Relaxed structures: MgZnHg4Se4Te2

In MgZnHg4Se4Te2 at 4 GPa, every Mg atom was replaced by Be, Ca, Cd or Sn. Each began in the structure of MgZnHg4Se4Te2, and the atoms and the lattice relaxed at 4 GPa within its symmetry.

MgZnHg4Se4Te2 (Cm), at 4 GPa, relaxed in PBEsol:
{"group": "Cm", "cell": {"a": 7.343, "b": 12.691, "c": 6.959, "beta": 90.06}, "sites": [["Hg", "4b", 0.35, 0.3405, 0.9925], ["Hg", "4b", 0.4896, 0.1653, 0.5134], ["Mg", "2a", 0.002, 0, 0.4966], ["Se", "2a", 0.0258, 0, 0.1345], ["Se", "2a", 0.3161, 0, 0.645], ["Se", "4b", 0.3331, 0.3403, 0.6182], ["Te", "4b", 0.497, 0.1561, 0.1195], ["Zn", "2a", 0.3166, 0, 0.9867]]}

BeZnHg4Se4Te2 (Cm), at 4 GPa, relaxed in PBEsol:
{"group": "Cm", "cell": {"a": 7.177, "b": 12.392, "c": 6.799, "beta": 90.15}, "sites": [["Be", "2a", 0.4958, 0.5, 0.505], ["Hg", "4b", 0.0039, 0.3368, 0.5146], ["Hg", "4b", 0.1474, 0.15, 0.9876], ["Se", "2a", 0.2144, 0.5, 0.6365], ["Se", "2a", 0.4772, 0.5, 0.1815], ["Se", "4b", 0.1457, 0.1451, 0.6066], ["Te", "4b", 0.0081, 0.3427, 0.1109], ["Zn", "2a", 0.2023, 0.5, 0.9876]]}

BeZnHg4Se4Te2 (Cm), at 4 GPa, relaxed in r2SCAN:
{"group": "Cm", "cell": {"a": 7.229, "b": 12.519, "c": 6.844, "beta": 90.16}, "sites": [["Be", "2a", 0.4963, 0.5, 0.5053], ["Hg", "4b", 0.0046, 0.3375, 0.5137], ["Hg", "4b", 0.1474, 0.1493, 0.9872], ["Se", "2a", 0.2152, 0.5, 0.6387], ["Se", "2a", 0.4764, 0.5, 0.1812], ["Se", "4b", 0.1455, 0.1451, 0.606], ["Te", "4b", 0.0084, 0.3419, 0.1104], ["Zn", "2a", 0.2002, 0.5, 0.9901]]}

CaZnHg4Se4Te2 (Cm), at 4 GPa, relaxed in PBEsol:
{"group": "Cm", "cell": {"a": 7.433, "b": 12.86, "c": 7.084, "beta": 91.17}, "sites": [["Ca", "2a", 0.4971, 0.5, 0.4859], ["Hg", "4b", 0.3495, 0.3352, 0.9968], ["Hg", "4b", 0.4823, 0.1671, 0.5131], ["Se", "2a", 0.0314, 0, 0.0995], ["Se", "2a", 0.336, 0, 0.6494], ["Se", "4b", 0.3189, 0.3313, 0.6291], ["Te", "4b", 0.0023, 0.3448, 0.1267], ["Zn", "2a", 0.3295, 0, 0.9837]]}

CaZnHg4Se4Te2 (Cm), at 4 GPa, relaxed in r2SCAN:
{"group": "Cm", "cell": {"a": 7.482, "b": 12.983, "c": 7.136, "beta": 90.9}, "sites": [["Ca", "2a", 0.4979, 0.5, 0.489], ["Hg", "4b", 0.3514, 0.3346, 0.9958], ["Hg", "4b", 0.4812, 0.167, 0.5115], ["Se", "2a", 0.0304, 0, 0.1013], ["Se", "2a", 0.3367, 0, 0.6513], ["Se", "4b", 0.3184, 0.3311, 0.6285], ["Te", "4b", 0.0022, 0.345, 0.1259], ["Zn", "2a", 0.3285, 0, 0.985]]}

CdZnHg4Se4Te2 (Cm), at 4 GPa, relaxed in PBEsol:
{"group": "Cm", "cell": {"a": 7.368, "b": 12.773, "c": 6.987, "beta": 90.13}, "sites": [["Cd", "2a", 0.0067, 0, 0.5059], ["Hg", "4b", 0.345, 0.3386, 0.0063], ["Hg", "4b", 0.4939, 0.1655, 0.4865], ["Se", "2a", 0.0202, 0, 0.8759], ["Se", "2a", 0.3263, 0, 0.3532], ["Se", "4b", 0.334, 0.3375, 0.3796], ["Te", "4b", 0.493, 0.1559, 0.8789], ["Zn", "2a", 0.3151, 0, 0.0125]]}

CdZnHg4Se4Te2 (Cm), at 4 GPa, relaxed in r2SCAN:
{"group": "Cm", "cell": {"a": 7.412, "b": 12.902, "c": 7.04, "beta": 90.2}, "sites": [["Cd", "2a", 0.0071, 0, 0.5062], ["Hg", "4b", 0.3447, 0.3386, 0.0061], ["Hg", "4b", 0.4941, 0.1653, 0.4868], ["Se", "2a", 0.0199, 0, 0.8765], ["Se", "2a", 0.3266, 0, 0.3518], ["Se", "4b", 0.335, 0.3374, 0.3798], ["Te", "4b", 0.4917, 0.156, 0.8791], ["Zn", "2a", 0.3152, 0, 0.0119]]}

SnZnHg4Se4Te2 (Cm), at 4 GPa, relaxed in PBEsol:
{"group": "Cm", "cell": {"a": 6.736, "b": 12.743, "c": 7.179, "beta": 96.35}, "sites": [["Hg", "4b", 0.268, 0.1415, 0.9419], ["Hg", "4b", 0.3893, 0.1395, 0.4572], ["Se", "2a", 0.081, 0.5, 0.7141], ["Se", "2a", 0.1033, 0, 0.1468], ["Se", "4b", 0.0735, 0.1704, 0.6242], ["Sn", "2a", 0.3669, 0.5, 0.477], ["Te", "4b", 0.1147, 0.3281, 0.1678], ["Zn", "2a", 0.2577, 0.5, 0.0298]]}

SnZnHg4Se4Te2 (Cm), at 4 GPa, relaxed in r2SCAN:
{"group": "Cm", "cell": {"a": 6.879, "b": 12.878, "c": 7.314, "beta": 96.72}, "sites": [["Hg", "4b", 0.0993, 0.3609, 0.5375], ["Hg", "4b", 0.2431, 0.3591, 0.055], ["Se", "2a", 0.4003, 0, 0.2879], ["Se", "2a", 0.4126, 0.5, 0.8635], ["Se", "4b", 0.4125, 0.3319, 0.3791], ["Sn", "2a", 0.1213, 0, 0.5194], ["Te", "4b", 0.4003, 0.1703, 0.8351], ["Zn", "2a", 0.2553, 0, 0.9659]]}
